Computed properties of Ga2Sb3N4As (Imm2)

Ga2Sb3N4As was built from Ga2Al3P4As (Imm2; itself made from AlP by substitution) by replacing P by N, then replacing Al by Sb.

How was it computed?
VASP relaxed the cell in r2SCAN, with PBE PAW potentials (N, Ga_d, As, Sb), a 520 eV cutoff, Gaussian smearing of 0.1 eV. A copy was also relaxed with PBEsol (VASP).

Computing times, on virtual CPUs of a shared Intel Xeon server
Method | k-points | One run
r2SCAN (VASP) | 10×10×10 | 4.4 min on 8 CPUs
PBEsol (VASP) | 10×10×10 | 2.9 min on 4 CPUs
TPSS (VASP) | 10×10×10 | 17 min on 4 CPUs
HSE03 (VASP) | 5×5×5 | 22 min on 16 CPUs
One run is the wall time to compute the 10-atom cell from scratch, at fixed geometry with those k-points, plus any analysis of its bands, orbitals and charges, which differs between methods.

An atom moved by 0.9 Å as the cell relaxed, so its bonds may not be those that it was built with. The cell's proportions changed by 42% as it relaxed. A machine-learned potential finds that this structure, once disturbed, distorts and gains at least 142 meV per atom. The density of states is a broadened average over interpolated bands, and can be 20% or more from the value at the Fermi level itself.

Where are the atoms?
data_Ga2Sb3N4As
_symmetry_space_group_name_H-M 'Imm2'
_symmetry_Int_Tables_number 44
_cell_length_a 3.179
_cell_length_b 3.324
_cell_length_c 33.363
_cell_angle_alpha 90
_cell_angle_beta 90
_cell_angle_gamma 90
loop_
_atom_site_label
_atom_site_fract_x
_atom_site_fract_y
_atom_site_fract_z
Sb1 0 0 0.4427
Sb2 0 0 0.7844
Sb3 0 0 0.1649
N1 0 0.5 0.4865
N2 0 0.5 0.2488
N3 0.5 0 0.1185
N4 0 0.5 0.0525
Ga1 0 0 0.0205
Ga2 0 0 0.5867
As1 0.5 0 0.3446

What does the calculation predict?
Method | Formation energy (eV/atom) | Volume per atom (Å³) | Density of states at E_F (states/eV per atom)
r2SCAN | 0.154 | 17.63 | 0.23
PBEsol | 0.136 | 16.78 | 0.21

It has no band gap in r2SCAN. With 13×13×13 k-points in place of 10×10×10, r2SCAN gives a density of states at E_F of 0.27 states/eV per atom. Local-orbital LDA in the program SIESTA disagrees on the formation energy, giving −0.071 eV/atom.

What is known of its stability?
At 0 K, the machine-learned potential MACE-MPA-0 finds a vibration that is very soft or unstable. In r2SCAN it is unstable against its elements.